Relaxed structures: B7P2As3Sb2

In B7P2As3Sb2, one B atom in 28 (next to 1 As and 3 P) was replaced by C, Si or Ni. All runs used one cell of 56 atoms, in which the atoms and the lattice relaxed.

B7P2As3Sb2 (R3m), relaxed in r2SCAN+rVV10:
{"group": "R3m", "cell": {"a": 3.426, "c": 58.872}, "sites": [["As", "3a", 0, 0, 0.2888], ["As", "3a", 0, 0, 0.4261], ["As", "3a", 0, 0, 0.7128], ["B", "3a", 0, 0, 0.0344], ["B", "3a", 0, 0, 0.1808], ["B", "3a", 0, 0, 0.3241], ["B", "3a", 0, 0, 0.4608], ["B", "3a", 0, 0, 0.6106], ["B", "3a", 0, 0, 0.7479], ["B", "3a", 0, 0, 0.8906], ["P", "3a", 0, 0, 0.0012], ["P", "3a", 0, 0, 0.8578], ["Sb", "3a", 0, 0, 0.142], ["Sb", "3a", 0, 0, 0.572]]}

C substituting for B (next to 1 As and 3 P) in B7P2As3Sb2 (R3m), 1 in 28, relaxed in r2SCAN:
{"group": "R3m", "cell": {"a": 6.867, "c": 58.764}, "sites": [["As", "3a", 0, 0, 0.2121], ["As", "3a", 0, 0, 0.7897], ["As", "3a", 0, 0, 0.926], ["As", "9b", 0.0002, 0.5001, 0.9259], ["As", "9b", 0.0003, 0.5001, 0.7889], ["As", "9b", 0.1668, 0.3336, 0.5458], ["B", "3a", 0, 0, 0.1107], ["B", "3a", 0, 0, 0.2475], ["B", "3a", 0, 0, 0.3912], ["B", "3a", 0, 0, 0.5341], ["B", "3a", 0, 0, 0.6809], ["B", "3a", 0, 0, 0.9608], ["B", "9b", 0.0002, 0.5001, 0.9607], ["B", "9b", 0.0003, 0.5001, 0.3908], ["B", "9b", 0.0016, 0.5008, 0.8241], ["B", "9b", 0.0016, 0.5008, 0.5339], ["B", "9b", 0.1668, 0.3335, 0.0143], ["B", "9b", 0.1668, 0.3335, 0.581], ["B", "9b", 0.1671, 0.3342, 0.4446], ["C", "3a", 0, 0, 0.8244], ["P", "3a", 0, 0, 0.3582], ["P", "3a", 0, 0, 0.5009], ["P", "9b", 0.0003, 0.5001, 0.358], ["P", "9b", 0.1687, 0.3374, 0.8342], ["Sb", "3a", 0, 0, 0.0721], ["Sb", "3a", 0, 0, 0.6419], ["Sb", "9b", 0.1668, 0.3336, 0.9754], ["Sb", "9b", 0.1674, 0.3349, 0.4057]]}

C substituting for B (next to 1 As and 3 P) in B7P2As3Sb2 (R3m), 1 in 28, relaxed in PBEsol:
{"group": "R3m", "cell": {"a": 6.836, "c": 58.497}, "sites": [["As", "3a", 0, 0, 0.2882], ["As", "3a", 0, 0, 0.5741], ["As", "3a", 0, 0, 0.7103], ["As", "9b", 0.0001, 0.5, 0.2876], ["As", "9b", 0.1668, 0.3336, 0.9076], ["As", "9b", 0.1668, 0.3336, 0.0444], ["B", "3a", 0, 0, 0.1088], ["B", "3a", 0, 0, 0.2527], ["B", "3a", 0, 0, 0.3892], ["B", "3a", 0, 0, 0.5392], ["B", "3a", 0, 0, 0.8191], ["B", "3a", 0, 0, 0.9659], ["B", "9b", 0.0002, 0.5001, 0.2524], ["B", "9b", 0.0002, 0.5001, 0.8189], ["B", "9b", 0.0003, 0.5001, 0.6758], ["B", "9b", 0.0009, 0.5005, 0.3886], ["B", "9b", 0.1668, 0.3336, 0.4426], ["B", "9b", 0.1668, 0.3337, 0.8727], ["B", "9b", 0.1678, 0.3356, 0.2994], ["C", "3a", 0, 0, 0.6755], ["P", "3a", 0, 0, 0.1418], ["P", "3a", 0, 0, 0.9991], ["P", "9b", 0.0015, 0.5008, 0.9992], ["P", "9b", 0.1668, 0.3336, 0.4754], ["Sb", "3a", 0, 0, 0.4277], ["Sb", "3a", 0, 0, 0.858], ["Sb", "9b", 0.0003, 0.5002, 0.8579], ["Sb", "9b", 0.0017, 0.5008, 0.4275]]}

C substituting for B (next to 1 As and 3 P) in B7P2As3Sb2 (R3m), 1 in 28, relaxed in r2SCAN+rVV10:
{"group": "R3m", "cell": {"a": 6.852, "c": 58.646}, "sites": [["As", "3a", 0, 0, 0.074], ["As", "3a", 0, 0, 0.2103], ["As", "3a", 0, 0, 0.7879], ["As", "9b", 0.0003, 0.5002, 0.7875], ["As", "9b", 0.1668, 0.3335, 0.4075], ["As", "9b", 0.1668, 0.3336, 0.5444], ["B", "3a", 0, 0, 0.0392], ["B", "3a", 0, 0, 0.3191], ["B", "3a", 0, 0, 0.4659], ["B", "3a", 0, 0, 0.6088], ["B", "3a", 0, 0, 0.7525], ["B", "3a", 0, 0, 0.8893], ["B", "9b", 0.0002, 0.5001, 0.319], ["B", "9b", 0.0002, 0.5001, 0.7523], ["B", "9b", 0.001, 0.5005, 0.8887], ["B", "9b", 0.1668, 0.3335, 0.3727], ["B", "9b", 0.1668, 0.3336, 0.9426], ["B", "9b", 0.1674, 0.3347, 0.5093], ["B", "9b", 0.1676, 0.3351, 0.7994], ["C", "3a", 0, 0, 0.1756], ["P", "3a", 0, 0, 0.4991], ["P", "3a", 0, 0, 0.6418], ["P", "9b", 0.0037, 0.5018, 0.4992], ["P", "9b", 0.1668, 0.3336, 0.9754], ["Sb", "3a", 0, 0, 0.3581], ["Sb", "3a", 0, 0, 0.9279], ["Sb", "9b", 0.0003, 0.5002, 0.358], ["Sb", "9b", 0.0016, 0.5008, 0.9276]]}

Si substituting for B (next to 1 As and 3 P) in B7P2As3Sb2 (R3m), 1 in 28, relaxed in r2SCAN:
{"group": "R3m", "cell": {"a": 6.911, "c": 59.084}, "sites": [["As", "3a", 0, 0, 0.2859], ["As", "3a", 0, 0, 0.426], ["As", "3a", 0, 0, 0.714], ["As", "9b", 0.0008, 0.5004, 0.7127], ["As", "9b", 0.0009, 0.5005, 0.2887], ["As", "9b", 0.1671, 0.3342, 0.7596], ["B", "3a", 0, 0, 0.0344], ["B", "3a", 0, 0, 0.1808], ["B", "3a", 0, 0, 0.4607], ["B", "3a", 0, 0, 0.6106], ["B", "3a", 0, 0, 0.7487], ["B", "3a", 0, 0, 0.89], ["B", "9b", 0.0001, 0.5, 0.7479], ["B", "9b", 0.0004, 0.5002, 0.1806], ["B", "9b", 0.001, 0.5005, 0.3243], ["B", "9b", 0.0048, 0.5024, 0.6101], ["B", "9b", 0.1669, 0.3339, 0.2238], ["B", "9b", 0.1671, 0.3341, 0.7943], ["B", "9b", 0.1687, 0.3374, 0.3685], ["P", "3a", 0, 0, 0.0013], ["P", "3a", 0, 0, 0.8574], ["P", "9b", 0.1668, 0.3336, 0.1911], ["P", "9b", 0.1805, 0.3609, 0.3354], ["Sb", "3a", 0, 0, 0.1421], ["Sb", "3a", 0, 0, 0.5719], ["Sb", "9b", 0.0004, 0.5002, 0.1419], ["Sb", "9b", 0.0021, 0.501, 0.5715], ["Si", "3a", 0, 0, 0.325]]}

Si substituting for B (next to 1 As and 3 P) in B7P2As3Sb2 (R3m), 1 in 28, relaxed in PBEsol:
{"group": "R3m", "cell": {"a": 6.882, "c": 58.84}, "sites": [["As", "3a", 0, 0, 0.0741], ["As", "3a", 0, 0, 0.2142], ["As", "3a", 0, 0, 0.786], ["As", "9b", 0.001, 0.5005, 0.0738], ["As", "9b", 0.1671, 0.3342, 0.1207], ["As", "9b", 0.1671, 0.3342, 0.5446], ["B", "3a", 0, 0, 0.0394], ["B", "3a", 0, 0, 0.3191], ["B", "3a", 0, 0, 0.4657], ["B", "3a", 0, 0, 0.6101], ["B", "3a", 0, 0, 0.7513], ["B", "3a", 0, 0, 0.8894], ["B", "9b", 0.0006, 0.5003, 0.6095], ["B", "9b", 0.0009, 0.5005, 0.0391], ["B", "9b", 0.0042, 0.5021, 0.4649], ["B", "9b", 0.1667, 0.3334, 0.0855], ["B", "9b", 0.1669, 0.3337, 0.509], ["B", "9b", 0.1669, 0.3337, 0.6526], ["B", "9b", 0.1691, 0.3382, 0.2232], ["P", "3a", 0, 0, 0.4988], ["P", "3a", 0, 0, 0.6427], ["P", "9b", 0.0003, 0.5001, 0.6423], ["P", "9b", 0.0295, 0.5147, 0.4979], ["Sb", "3a", 0, 0, 0.3577], ["Sb", "3a", 0, 0, 0.928], ["Sb", "9b", 0.1669, 0.3338, 0.6914], ["Sb", "9b", 0.1677, 0.3355, 0.2618], ["Si", "3a", 0, 0, 0.1749]]}

Si substituting for B (next to 1 As and 3 P) in B7P2As3Sb2 (R3m), 1 in 28, relaxed in r2SCAN+rVV10:
{"group": "R3m", "cell": {"a": 6.897, "c": 58.97}, "sites": [["As", "3a", 0, 0, 0.214], ["As", "3a", 0, 0, 0.7859], ["As", "3a", 0, 0, 0.926], ["As", "9b", 0.0008, 0.5004, 0.2127], ["As", "9b", 0.0009, 0.5005, 0.7887], ["As", "9b", 0.1671, 0.3342, 0.2596], ["B", "3a", 0, 0, 0.1106], ["B", "3a", 0, 0, 0.2487], ["B", "3a", 0, 0, 0.3899], ["B", "3a", 0, 0, 0.5344], ["B", "3a", 0, 0, 0.6809], ["B", "3a", 0, 0, 0.9607], ["B", "9b", 0.0001, 0.5001, 0.2479], ["B", "9b", 0.0004, 0.5002, 0.6806], ["B", "9b", 0.0008, 0.5004, 0.8243], ["B", "9b", 0.0049, 0.5025, 0.1101], ["B", "9b", 0.167, 0.3339, 0.7238], ["B", "9b", 0.1671, 0.3341, 0.2943], ["B", "9b", 0.1687, 0.3374, 0.8685], ["P", "3a", 0, 0, 0.3574], ["P", "3a", 0, 0, 0.5013], ["P", "9b", 0.1668, 0.3336, 0.691], ["P", "9b", 0.1805, 0.361, 0.8354], ["Sb", "3a", 0, 0, 0.072], ["Sb", "3a", 0, 0, 0.6422], ["Sb", "9b", 0.0005, 0.5002, 0.6419], ["Sb", "9b", 0.0021, 0.5011, 0.0715], ["Si", "3a", 0, 0, 0.8249]]}

Ni substituting for B (next to 1 As and 3 P) in B7P2As3Sb2 (R3m), 1 in 28, spin-polarized, relaxed in r2SCAN:
{"group": "R3m", "cell": {"a": 6.895, "c": 59.087}, "sites": [["As", "3a", 0, 0, 0.0741], ["As", "3a", 0, 0, 0.2124], ["As", "3a", 0, 0, 0.7863], ["As", "9b", 0.0008, 0.5004, 0.0738], ["As", "9b", 0.1669, 0.3338, 0.1208], ["As", "9b", 0.1669, 0.3339, 0.5445], ["B", "3a", 0, 0, 0.0395], ["B", "3a", 0, 0, 0.3191], ["B", "3a", 0, 0, 0.4657], ["B", "3a", 0, 0, 0.6099], ["B", "3a", 0, 0, 0.7516], ["B", "3a", 0, 0, 0.8894], ["B", "9b", 0.0002, 0.5001, 0.6094], ["B", "9b", 0.0008, 0.5004, 0.0392], ["B", "9b", 0.0035, 0.5017, 0.4656], ["B", "9b", 0.1668, 0.3336, 0.0856], ["B", "9b", 0.1668, 0.3337, 0.6526], ["B", "9b", 0.1673, 0.3346, 0.2229], ["B", "9b", 0.1689, 0.3379, 0.509], ["Ni", "3a", 0, 0, 0.1741], ["P", "3a", 0, 0, 0.4988], ["P", "3a", 0, 0, 0.6424], ["P", "9b", 0.0001, 0.5, 0.6421], ["P", "9b", 0.0182, 0.5091, 0.4987], ["Sb", "3a", 0, 0, 0.3577], ["Sb", "3a", 0, 0, 0.9279], ["Sb", "9b", 0.1669, 0.3338, 0.6913], ["Sb", "9b", 0.1673, 0.3347, 0.2615]]}

Ni substituting for B (next to 1 As and 3 P) in B7P2As3Sb2 (R3m), 1 in 28, spin-polarized, relaxed in PBEsol:
{"group": "R3m", "cell": {"a": 6.863, "c": 58.844}, "sites": [["As", "3a", 0, 0, 0.0742], ["As", "3a", 0, 0, 0.2123], ["As", "3a", 0, 0, 0.7864], ["As", "9b", 0.0009, 0.5005, 0.0739], ["As", "9b", 0.1669, 0.3337, 0.1209], ["As", "9b", 0.1669, 0.3339, 0.5445], ["B", "3a", 0, 0, 0.0395], ["B", "3a", 0, 0, 0.319], ["B", "3a", 0, 0, 0.4658], ["B", "3a", 0, 0, 0.6099], ["B", "3a", 0, 0, 0.7515], ["B", "3a", 0, 0, 0.8894], ["B", "9b", 0.0002, 0.5001, 0.6094], ["B", "9b", 0.0009, 0.5004, 0.0392], ["B", "9b", 0.0032, 0.5016, 0.4656], ["B", "9b", 0.1669, 0.3337, 0.0857], ["B", "9b", 0.1669, 0.3338, 0.6525], ["B", "9b", 0.1674, 0.3349, 0.2228], ["B", "9b", 0.1686, 0.3372, 0.509], ["Ni", "3a", 0, 0, 0.174], ["P", "3a", 0, 0, 0.4989], ["P", "3a", 0, 0, 0.6425], ["P", "9b", 0.0001, 0.5001, 0.6422], ["P", "9b", 0.0184, 0.5092, 0.4987], ["Sb", "3a", 0, 0, 0.3576], ["Sb", "3a", 0, 0, 0.9278], ["Sb", "9b", 0.1669, 0.3338, 0.6912], ["Sb", "9b", 0.1673, 0.3347, 0.2614]]}

Ni substituting for B (next to 1 As and 3 P) in B7P2As3Sb2 (R3m), 1 in 28, spin-polarized, relaxed in r2SCAN+rVV10:
{"group": "R3m", "cell": {"a": 6.88, "c": 58.969}, "sites": [["As", "3a", 0, 0, 0.2137], ["As", "3a", 0, 0, 0.7877], ["As", "3a", 0, 0, 0.9259], ["As", "9b", 0.0004, 0.5002, 0.2126], ["As", "9b", 0.0005, 0.5003, 0.7888], ["As", "9b", 0.1671, 0.3341, 0.2595], ["B", "3a", 0, 0, 0.1106], ["B", "3a", 0, 0, 0.2485], ["B", "3a", 0, 0, 0.3901], ["B", "3a", 0, 0, 0.5343], ["B", "3a", 0, 0, 0.6809], ["B", "3a", 0, 0, 0.9605], ["B", "9b", 0.0003, 0.5002, 0.2477], ["B", "9b", 0.0004, 0.5002, 0.6807], ["B", "9b", 0.0013, 0.5007, 0.1105], ["B", "9b", 0.0043, 0.5022, 0.8243], ["B", "9b", 0.1668, 0.3335, 0.7239], ["B", "9b", 0.1671, 0.3341, 0.2941], ["B", "9b", 0.1684, 0.3367, 0.8678], ["Ni", "3a", 0, 0, 0.8259], ["P", "3a", 0, 0, 0.3576], ["P", "3a", 0, 0, 0.5011], ["P", "9b", 0.1667, 0.3334, 0.6912], ["P", "9b", 0.1757, 0.3515, 0.8347], ["Sb", "3a", 0, 0, 0.0721], ["Sb", "3a", 0, 0, 0.6423], ["Sb", "9b", 0.0004, 0.5002, 0.642], ["Sb", "9b", 0.0013, 0.5007, 0.0719]]}
